Au2P2Se3O (Cm)

Au2P2Se3O was derived from AuPS2 (Cm) by replacing 75% of the S by Se in an ordered pattern, then replacing S by O.

The DFT code relaxed the cell in r2SCAN+D3(BJ), with the DFT code's soft PAW datasets, plane waves to 500 eV, Gaussian smearing of 0.1 eV. A copy was also relaxed with the hybrid HSE06+D3(BJ) and rVV10.

Computing times, on virtual CPUs of a shared AMD EPYC server
Method | k-points | One run
r2SCAN+D3(BJ) | 7×6×6 | 3.9 min on 1 CPU
rVV10 | 7×6×6 | 2.8 min on 1 CPU
HISS | 6×5×5 | 3.3 min on 4 CPUs
HSE06+D3(BJ) | 6×5×5 | 3.3 min on 4 CPUs
One run is the wall time to compute the 8-atom cell from scratch, at fixed geometry with those k-points, plus any analysis of its bands, orbitals and charges, which differs between methods.

An atom moved by 1.0 Å as the cell relaxed, so its bonds may not be those that it was built with. The cell's proportions changed by 38% as it relaxed. The formation energy's elemental references include orthorhombic P. HSE06+D3(BJ): In tests on layered crystals, this functional made a layer's own lattice about 1% too small, and put the layers about 3% too close. HSE06+D3(BJ) tends to make a metal's bands too wide and its moments too large, so a GGA is often nearer to measurement. The density of states is a broadened average over interpolated bands, and can be 20% or more from the value at the Fermi level itself.

data_Au2P2Se3O
_symmetry_space_group_name_H-M 'Cm'
_symmetry_Int_Tables_number 8
_cell_length_a 8.904
_cell_length_b 7.032
_cell_length_c 6.351
_cell_angle_alpha 90
_cell_angle_beta 118.84
_cell_angle_gamma 90
loop_
_atom_site_label
_atom_site_fract_x
_atom_site_fract_y
_atom_site_fract_z
P1 0.924 0 0.0937
P2 0.4288 0 0.0997
Se1 0.1577 0 0.4194
Se2 0.5727 0 0.4757
Se3 0.9897 0 0.7833
O1 0.5222 0 0.95
Au1 0.2269 0.2477 0.9833

At 0 K, r2SCAN+D3(BJ) finds no imaginary vibration at the zone centre.

Property | r2SCAN+D3(BJ) | HSE06+D3(BJ) | rVV10
Formation energy (eV/atom) | −0.250 | −0.132 | −0.206
Volume per atom (Å³) | 21.77 | 20.64 | 22.85
Bulk modulus (GPa) | n/a | 41 | 35
Density of states at E_F (states/eV per atom) | 0.21 | 0.13 | 0.29
Shear modulus (GPa) | n/a | 16 | 12

It has no band gap in r2SCAN+D3(BJ), and the states at the Fermi level are mainly Se p. It has none in HISS or HSE06+D3(BJ) either.